Computed properties of BaSiN2 (R3m)

BaSiN2 was built from PbSiN2 (R3m; itself made from BN by substitution) by replacing Pb by Ba.

Method
The geometry is from PBE+D3(BJ) (VASP, 520 eV cutoff) under symmetry constraints. Single-point runs followed with the hybrid HSE06@PBE (GPAW). Values from the machine-learned potential PET-MAD-S 1.6+D3(BJ) follow a separate relaxation.

Computing times, on virtual CPUs of a shared server
Method | k-points | One run
PBE+D3(BJ) (VASP) | 11×11×11 | not given
rSCAN (VASP) | 11×11×11 | not given
HSE06@PBE (GPAW) | 6×6×6 | 7.5 min on 4 CPUs
PET-MAD-S 1.6+D3(BJ) | n/a | under 1 s on 1 CPU
One run is the wall time to compute the 4-atom cell from scratch, at fixed geometry with those k-points, plus any analysis of its bands, orbitals and charges, which differs between methods.

A machine-learned potential finds that this structure, once disturbed, distorts and gains at least 43 meV per atom. The HSE06@PBE k-mesh misses a band edge, which was reached by a step of 0.08 eV along the PBE+D3(BJ) bands. In PBE+D3(BJ), the valence edge lies off the points of symmetry and was only roughly located, which at times puts the hole mass 10% or more off.

Structure
The crystal is trigonal (R3m). Its primitive cell in POSCAR format:
BaSiN2
1.0
-1.6445 2.8483 0
1.6445 2.8483 0
-1.6445 -0.9494 -6.714
N Si Ba
2 1 1
Direct
0.6461 0.7078 0.0617
0.0926 0.8148 0.7222
0.0103 0.9794 0.969
0.501 0.998 0.4971

Properties
Band gap (eV): PBE+D3(BJ) gives 0.76, HSE06@PBE gives 1.87
Formation energy (eV/atom): PBE+D3(BJ) gives −0.282, PET-MAD-S 1.6+D3(BJ) gives −0.457
Volume per atom (Å³): PBE+D3(BJ) gives 15.72, PET-MAD-S 1.6+D3(BJ) gives 15.30
Harmonic-mean electron mass (m_e): PBE+D3(BJ) gives 0.242
Harmonic-mean hole mass (m_e): PBE+D3(BJ) gives 1.72

In PBE+D3(BJ) the gap is indirect; the valence edge is mainly N p.

Experiment
A sample of this composition has been made, with a cell that fits Cmce (Gál et al., 2004).

Stability
At 0 K, PBE+D3(BJ) finds it unstable against strain, though PBE+D3(BJ) in the program Quantum ESPRESSO finds no imaginary vibration at the zone centre.